Co7MnNi2 (P3m1)

Co7MnNi2 was built from Co7PdNi2 (P3m1; itself made from Co by substitution) by replacing Pd by Rh, then replacing Rh by Mn.

We optimised the atoms and lattice with plane-wave r2SCAN in VASP, keeping the symmetry. For comparison we relaxed it with the machine-learned potential MACE-MPA-0.

Computing times, on virtual CPUs of a shared AMD EPYC server
Method | k-points | One run
r2SCAN (VASP) | 15×15×2 | not given
r2SCAN (GPAW) | 15×15×2 | 23 min on 8 CPUs
MACE-MPA-0 | n/a | under 1 s on 1 CPU
One run is the wall time to compute the 10-atom cell from scratch, at fixed geometry with those k-points, plus any analysis of its bands, orbitals and charges, which differs between methods.

r2SCAN tends to overstate a metal's moments. The formation energy's elemental references include antiferromagnetic fcc Mn. The density of states is a broadened average over interpolated bands, and can be 20% or more from the value at the Fermi level itself. The spins were started parallel, and another order may lie lower.

data_Co7MnNi2
_symmetry_space_group_name_H-M 'P3m1'
_symmetry_Int_Tables_number 156
_cell_length_a 2.505
_cell_length_b 2.505
_cell_length_c 20.219
_cell_angle_alpha 90
_cell_angle_beta 90
_cell_angle_gamma 120
loop_
_atom_site_label
_atom_site_fract_x
_atom_site_fract_y
_atom_site_fract_z
Co1 0.3333 0.6667 0.0503
Co2 0.3333 0.6667 0.2488
Co3 0.3333 0.6667 0.4474
Co4 0.6667 0.3333 0.5436
Co5 0.6667 0.3333 0.756
Co6 0.3333 0.6667 0.8524
Co7 0.6667 0.3333 0.9542
Ni1 0.6667 0.3333 0.1498
Ni2 0.6667 0.3333 0.3477
Mn1 0.3333 0.6667 0.6499

Property | r2SCAN | MACE-MPA-0
Formation energy (eV/atom) | 0.034 | 0.020
Spin moment per atom (μB) | 1.74 | n/a
Volume per atom (Å³) | 10.99 | 10.83
Bulk modulus (GPa) | n/a | 190
Density of states at E_F (states/eV per atom) | 0.68 | n/a

It has no band gap in r2SCAN, and the states at the Fermi level are mainly Co d and Ni d.

At 0 K, MACE-MPA-0 finds no imaginary vibration at the zone centre. In r2SCAN it is unstable against its elements.